Crystal record: C3Br3N3 (C2/c)

C3Br3N3 was derived from C3Cl3N3 (C2/c) by replacing Cl by Br.

How was it computed?
We optimised the atoms and lattice with plane-wave rVV10 in our DFT code, keeping the symmetry. We then ran the hybrid r2SCAN50+SOC (our DFT code) on the result. For comparison we relaxed it with the hybrid HSE06+D3(BJ) (our DFT code).

Computing times, on virtual CPUs of a shared AMD EPYC server
Method | k-points | One run
rVV10 (our DFT code) | 4×4×3 | 24 s on 1 CPU
r2SCAN+D3(BJ) (VASP) | 4×4×3 | not given
r2SCAN50+SOC (our DFT code) | 2×2×2 | 6.8 min on 2 CPUs
HSE06+D3(BJ) (our DFT code) | 2×2×2 | 67 s on 1 CPU
One run is the wall time to compute the 18-atom cell from scratch, at fixed geometry with those k-points, plus any analysis of its bands, orbitals and charges, which differs between methods. Semilocal runs correct the energies, forces and stresses of HSE06+D3(BJ) (our DFT code) for a coarse k-mesh, and a single run's time leaves them out.

The formation energy's elemental references include the Br2 molecule and diamond-cubic C. HSE06+D3(BJ) (our DFT code): In tests on layered crystals, this functional made a layer's own lattice about 1% too small, and put the layers about 3% too close. r2SCAN50 is a global hybrid on r2SCAN. r2SCAN50 typically makes a semiconductor's gap 2.2 eV too wide. The HSE06+D3(BJ) k-mesh is coarse, which can put its gap about 0.05 eV off.

Where are the atoms?
The crystal is monoclinic (C2/c). Its primitive cell in fractional coordinates:
a, b, c = 7.541, 7.541, 7.737 Å; α, β, γ = 115.06°, 115.06°, 59.78°
C 0.1474 0.8526 0.25
C 0.3183 0.5066 0.2442
C 0.6817 0.4934 0.7558
C 0.4934 0.6817 0.2558
C 0.8526 0.1474 0.75
C 0.5066 0.3183 0.7442
N 0.4971 0.5029 0.75
N 0.5029 0.4971 0.25
N 0.6792 0.1355 0.7449
N 0.3208 0.8645 0.2551
N 0.1355 0.6792 0.2449
N 0.8645 0.3208 0.7551
Br 0.8944 0.1056 0.25
Br 0.1056 0.8944 0.75
Br 0.2514 0.3167 0.7352
Br 0.6833 0.7486 0.7648
Br 0.7486 0.6833 0.2648
Br 0.3167 0.2514 0.2352

What is known of its stability?
At 0 K, rVV10 finds no imaginary vibration at the zone centre. In rVV10 it is unstable against its elements.

What does the calculation predict?
Method | Band gap (eV) | Formation energy (eV/atom) | Volume per atom (Å³) | Bulk modulus (GPa)
rVV10 | 3.18 | 0.047 | 18.43 | 17
HSE06+D3(BJ) | 4.81 | 0.090 | 18.97 | 12
r2SCAN50+SOC | 7.43 | n/a | n/a | n/a

In rVV10 the gap is indirect; the valence edge is mainly N p and Br p; the conduction edge is mainly C p and N p.